Relaxed structures: In3GaTeSe3

In In3GaTeSe3, a fraction x of the In atoms was replaced by Al. Every composition used one cell of 16 atoms with 6 of these sites, and the atoms and the lattice relaxed.

In3GaTeSe3 (Cm), relaxed in rev-vdW-DF2 (VASP):
{"group": "Cm", "cell": {"a": 7.047, "b": 4.07, "c": 16.898, "beta": 97.99}, "sites": [["Ga", "2a", 0.0014, 0, 0.0035], ["In", "2a", 0.4407, 0, 0.3231], ["In", "2a", 0.4485, 0.5, 0.8455], ["In", "2a", 0.497, 0, 0.4902], ["Se", "2a", 0.0818, 0, 0.2465], ["Se", "2a", 0.0896, 0.5, 0.7689], ["Se", "2a", 0.189, 0.5, 0.0666], ["Te", "2a", 0.1944, 0, 0.5826]]}

Al3GaTeSe3 (Cm), relaxed in rev-vdW-DF2 (VASP):
{"group": "Cm", "cell": {"a": 6.677, "b": 3.857, "c": 16.607, "beta": 97.71}, "sites": [["Al", "2a", 0.005, 0.5, 0.5148], ["Al", "2a", 0.0516, 0, 0.1563], ["Al", "2a", 0.0573, 0.5, 0.6711], ["Ga", "2a", 0.0016, 0, 0.0045], ["Se", "2a", 0.3113, 0, 0.9338], ["Se", "2a", 0.4077, 0, 0.2241], ["Se", "2a", 0.4134, 0.5, 0.7393], ["Te", "2a", 0.3098, 0.5, 0.4293]]}
